La3Co2O7 (Cmcm)

The starting structure is that of La3Ni2O7 (Cmcm), with Ni replaced by Co.

Method
VASP relaxed the atoms and the lattice in PBE+U, with PBE PAW potentials (O, Co, La), a 520 eV cutoff, Gaussian smearing of 0.05 eV, U = 3.32 eV on Co d and 4×4×4 k-points along the computed cell's own vectors. r2SCAN was run once at that geometry, with no U, from the same starting spins. The spins are collinear and spin–orbit coupling is left out, so no moment has an orbital part. An atom's moment is the part within a sphere round it, so the atoms' moments needn't add up to the cell's. In a test, such moments on V to Ni lay typically 0.2 to 0.4 μB from measured ordered moments. In a test, a search of spin orders like the one below ended with antiparallel spins for three in four known antiferromagnets, and with parallel ones for seven in eight ferromagnets.

Computing times, on virtual CPUs of a shared Intel Xeon server
Method | k-points | Work | Runs | Total CPU time
PBE+U (VASP) | 4×4×4 | 1 cell of 24 atoms, relaxed | 15 | 47 h
r2SCAN (VASP) | 4×4×4 | 1 cell of 24 atoms, fixed geometry | 1 | 16 h
A total includes any relaxation, mostly from another method's geometry, and further runs for band edges, spin states, other properties or references, whose cells and meshes can differ.

A machine-learned potential finds that the relaxed structure, once disturbed, distorts and gains about 12 meV per atom or more. In a metal, r2SCAN tends to overstate moments. The PBE+U formation energy is against the pure elements, each relaxed by the same method but with no U on Co. It includes the fitted corrections of Wang et al. (2021) that the Materials Project uses: −0.687 eV for each O and −1.638 eV for each Co. In a test on known compounds, such values lay typically 0.05 eV per atom from measured enthalpies, and over 0.18 in one case of ten. It doesn't show whether the crystal is stable against other compounds.

Structure
The crystal is orthorhombic (Cmcm). Its 24-atom cell in JSON:
{"lattice_angstrom": [[10.3368, -2.8137, 0.0], [10.3368, 2.8137, 0.0], [0.0, 0.0, 5.398]], "species": ["O", "O", "O", "O", "O", "O", "O", "O", "O", "O", "O", "O", "O", "O", "Co", "Co", "Co", "Co", "La", "La", "La", "La", "La", "La"], "fractional": [[0.915, 0.915, 0.0], [0.085, 0.085, 0.5], [0.085, 0.085, 0.0], [0.915, 0.915, 0.5], [0.387, 0.387, 0.5], [0.613, 0.613, 0.0], [0.613, 0.613, 0.5], [0.387, 0.387, 0.0], [0.9799, 0.6072, 0.25], [0.0201, 0.3928, 0.75], [0.6667, 0.3333, 0.75], [0.3333, 0.6667, 0.25], [0.6072, 0.9799, 0.75], [0.3928, 0.0201, 0.25], [0.1567, 0.6495, 0.25], [0.8433, 0.3505, 0.75], [0.3505, 0.8433, 0.25], [0.6495, 0.1567, 0.75], [0.9466, 0.4157, 0.25], [0.0534, 0.5843, 0.75], [0.5843, 0.0534, 0.25], [0.4157, 0.9466, 0.75], [0.7487, 0.2513, 0.25], [0.2513, 0.7487, 0.75]]}

Spin moments in μB, in the same order of atoms:
PBE+U: 0.00 0.00 0.00 0.00 0.00 0.00 0.00 0.00 0.03 −0.03 0.00 0.00 0.03 −0.03 2.37 −2.37 −2.37 2.37 0.00 0.00 0.00 0.00 0.00 0.00
r2SCAN: 0.04 −0.04 −0.04 0.04 0.04 −0.04 −0.04 0.04 0.04 −0.04 0.00 0.00 0.04 −0.04 2.26 −2.26 −2.26 2.26 0.01 −0.01 −0.01 0.01 0.00 0.00

Results
Net spin moment of the 24-atom cell: PBE+U gives 0.00 μB, r2SCAN gives 0.00 μB
Formation energy: PBE+U gives −2.900 eV/atom
Volume: PBE+U gives 13.08 Å³ per atom

In PBE+U the state given has antiparallel spins that cancel, and no gap or one of under 0.1 eV. Its spins started with sizes of 4 μB on Co. The crystal was first relaxed from a start with parallel spins, and two other patterns of signs were then tried at that geometry. The lower lay 425 meV per atom of Co below the first state, so it was relaxed in its turn and is the one given. The first had parallel spins, with a net moment of 13.75 μB for this cell. An order that wasn't tried may lie lower. The same was done from low starting moments on Co, which ended 59 meV per atom higher, with up to 0.6 μB on Co. The relaxation kept the symmetry of the atoms and their starting spins. Any distortions of under 0.02 Å were then averaged out.